Relaxed structures: SiS2

Sheets with different numbers of (0001) layers were taken from layered SiS2, stacked as in the bulk. Each sheet stands free in vacuum, and its atoms and in-plane lattice relaxed.

A sheet of SiS2 (P-3m1), 1 layer, relaxed in HSE06+D3 (VASP):
3
Lattice="3.2603 0 0 -1.6301 2.8235 0 0 0 15.6601" pbc="T T F"
S 1.63 0.941 6.526
Si 0 0 7.83
S 0 1.882 9.134

A sheet of SiS2 (P-3m1), 1 layer, relaxed in rVV10 (our DFT code):
3
Lattice="3.3234 0 0 -1.6617 2.8781 0 0 0 15.6601" pbc="T T F"
S 1.662 0.959 6.5
Si 0 0 7.83
S 0 1.919 9.16

A sheet of SiS2 (P-3m1), 1 layer, relaxed in r2SCAN+D3(BJ) (our DFT code):
3
Lattice="3.2777 0 0 -1.6388 2.8385 0 0 0 15.6601" pbc="T T F"
S 1.639 0.946 6.518
Si 0 0 7.83
S 0 1.892 9.142

A sheet of SiS2 (P-3m1), 1 layer, relaxed in LDA (Quantum ESPRESSO):
3
Lattice="3.2427 0 0 -1.6214 2.8083 0 0 0 15.6601" pbc="T T F"
S 1.621 0.936 6.516
Si 0 0 7.83
S 0 1.872 9.144

A sheet of SiS2 (P-3m1), 1 layer, relaxed in r2SCAN+rVV10 (our DFT code):
3
Lattice="3.2805 0 0 -1.6403 2.841 0 0 0 15.6601" pbc="T T F"
S 1.64 0.947 6.517
Si 0 0 7.83
S 0 1.894 9.143

A sheet of SiS2 (P-3m1), 2 layers, relaxed in HSE06+D3 (VASP):
6
Lattice="3.2585 0 0 -1.6293 2.822 0 0 0 21.5008" pbc="T T F"
S 1.629 0.941 6.441
Si 0 0 7.746
S 0 1.881 9.049
S 1.629 0.941 12.452
Si 0 0 13.755
S 0 1.881 15.059

A sheet of SiS2 (P-3m1), 2 layers, relaxed in rVV10 (our DFT code):
6
Lattice="3.3248 0 0 -1.6624 2.8794 0 0 0 21.5008" pbc="T T F"
S 1.662 0.96 6.492
Si 0 0 7.823
S 0 1.92 9.153
S 1.662 0.96 12.348
Si 0 0 13.678
S 0 1.92 15.009

A sheet of SiS2 (P-3m1), 2 layers, relaxed in r2SCAN+D3(BJ) (our DFT code):
6
Lattice="3.2766 0 0 -1.6383 2.8377 0 0 0 21.5008" pbc="T T F"
S 1.638 0.946 6.504
Si 0 0 7.816
S 0 1.892 9.127
S 1.638 0.946 12.374
Si 0 0 13.685
S 0 1.892 14.997

A sheet of SiS2 (P-3m1), 2 layers, relaxed in LDA (Quantum ESPRESSO):
6
Lattice="3.2446 0 0 -1.6223 2.8099 0 0 0 21.5008" pbc="T T F"
S 1.622 0.937 6.574
Si 0 0 7.888
S 0 1.873 9.203
S 1.622 0.937 12.298
Si 0 0 13.613
S 0 1.873 14.927

A sheet of SiS2 (P-3m1), 2 layers, relaxed in r2SCAN+rVV10 (our DFT code):
6
Lattice="3.2809 0 0 -1.6405 2.8414 0 0 0 21.5008" pbc="T T F"
S 1.64 0.947 6.481
Si 0 0 7.794
S 0 1.894 9.107
S 1.64 0.947 12.394
Si 0 0 13.707
S 0 1.894 15.02

A sheet of SiS2 (P-3m1), 3 layers, relaxed in HSE06+D3 (VASP):
9
Lattice="3.2581 0 0 -1.6291 2.8216 0 0 0 27.3414" pbc="T T F"
S 1.629 0.941 6.364
Si 0 0 7.669
S 0 1.881 8.972
S 1.629 0.941 12.368
Si 0 0 13.671
S 0 1.881 14.973
S 1.629 0.941 18.37
Si 0 0 19.673
S 0 1.881 20.977

A sheet of SiS2 (P-3m1), 3 layers, relaxed in rVV10 (our DFT code):
9
Lattice="3.3253 0 0 -1.6626 2.8798 0 0 0 27.3414" pbc="T T F"
S 1.663 0.96 6.5
Si 0 0 7.83
S 0 1.92 9.161
S 1.663 0.96 12.341
Si 0 0 13.671
S 0 1.92 15.001
S 1.663 0.96 18.181
Si 0 0 19.511
S 0 1.92 20.841

A sheet of SiS2 (P-3m1), 3 layers, relaxed in r2SCAN+D3(BJ) (our DFT code):
9
Lattice="3.2761 0 0 -1.6381 2.8372 0 0 0 27.3414" pbc="T T F"
S 1.638 0.946 6.489
Si 0 0 7.801
S 0 1.891 9.112
S 1.638 0.946 12.36
Si 0 0 13.671
S 0 1.891 14.982
S 1.638 0.946 18.229
Si 0 0 19.54
S 0 1.891 20.852

A sheet of SiS2 (P-3m1), 3 layers, relaxed in LDA (Quantum ESPRESSO):
9
Lattice="3.2452 0 0 -1.6226 2.8105 0 0 0 27.3414" pbc="T T F"
S 1.623 0.937 6.627
Si 0 0 7.941
S 0 1.874 9.256
S 1.623 0.937 12.356
Si 0 0 13.671
S 0 1.874 14.986
S 1.623 0.937 18.086
Si 0 0 19.4
S 0 1.874 20.714

A sheet of SiS2 (P-3m1), 3 layers, relaxed in r2SCAN+rVV10 (our DFT code):
9
Lattice="3.2811 0 0 -1.6405 2.8415 0 0 0 27.3414" pbc="T T F"
S 1.641 0.947 6.453
Si 0 0 7.766
S 0 1.894 9.079
S 1.641 0.947 12.357
Si 0 0 13.671
S 0 1.894 14.984
S 1.641 0.947 18.263
Si 0 0 19.576
S 0 1.894 20.889
